Computed properties of SrCaPtCuAl4 (P1)

This crystal was built from Sr2PtCuAl4 (Amm2) by replacing 50% of the Sr by Ca in an ordered pattern, then rearranging the Ca and Sr atoms into a pattern of space group P1.

How was it computed?
r2SCAN: meta-GGA DFT (our DFT code), gave the structure
HSE06: hybrid DFT (our DFT code), at the r2SCAN geometry

Computing times, on virtual CPUs of a shared AMD EPYC server
Method | k-points | One run
r2SCAN (our DFT code) | 4×4×5 | 3.9 min on 2 CPUs
r2SCAN (VASP) | 4×4×5 | not given
r2SCAN+SOC (our DFT code) | 4×4×5 | 3.1 min on 8 CPUs
HSE06 (our DFT code) | 4×4×5 | 2.1 min on 12 CPUs
One run is the wall time to compute the 24-atom cell from scratch, at fixed geometry with those k-points, plus any analysis of its bands, orbitals and charges, which differs between methods.

HSE06 tends to make a metal's bands too wide and its moments too large, so a GGA is often nearer to measurement. The density of states is a broadened average over interpolated bands, and can be 20% or more from the value at the Fermi level itself. The k-mesh alone can make changes of about 3% in the density of states, so its trend here is hardly resolved.

Where are the atoms?
The crystal is triclinic (P1). Its primitive cell in extended XYZ format, in Å:
24
Lattice="-0.0016 6.2528 5.5359 -0.0059 -6.2435 5.5317 7.2382 -4.163 -0.0064" pbc="T T T"
Al 1.389 -4.142 8.006
Al 1.396 0.001 8.058
Al 1.409 -2.092 2.451
Al 5.82 -4.147 8.082
Al 5.839 0.007 7.951
Al 5.834 -2.084 2.461
Al 2.279 -4.164 4.14
Al 2.268 -0.001 4.16
Al 2.254 -2.066 9.697
Al 4.977 -4.166 4.087
Al 4.959 0.011 4.223
Al 4.956 -2.076 9.688
Cu 3.59 -4.149 9.169
Cu 3.634 0.005 9.065
Cu 3.623 -2.083 3.621
Ca 7.212 -4.139 11.026
Ca 3.631 2.076 6.629
Ca 3.614 -2.078 6.64
Sr 0.007 -2.08 5.523
Sr 0 2.065 5.531
Sr 3.602 -6.217 6.604
Pt 0.018 -0.002 2.913
Pt 7.206 -6.231 8.573
Pt -0.003 2.087 8.572

What is known of its stability?
At 0 K, the machine-learned potential PET-OMAD-S finds no imaginary vibration at the zone centre. In r2SCAN another ordering, of space group C2, lies 3 meV/atom lower.

What does the calculation predict?
Property | r2SCAN | HSE06
Formation energy (eV/atom) | −0.615 | n/a
Volume per atom (Å³) | 20.86 | n/a
Density of states within 0.4 eV of E_F (states/eV per atom) | 0.40 | 0.35

It has no band gap in r2SCAN. It has none in HSE06 either.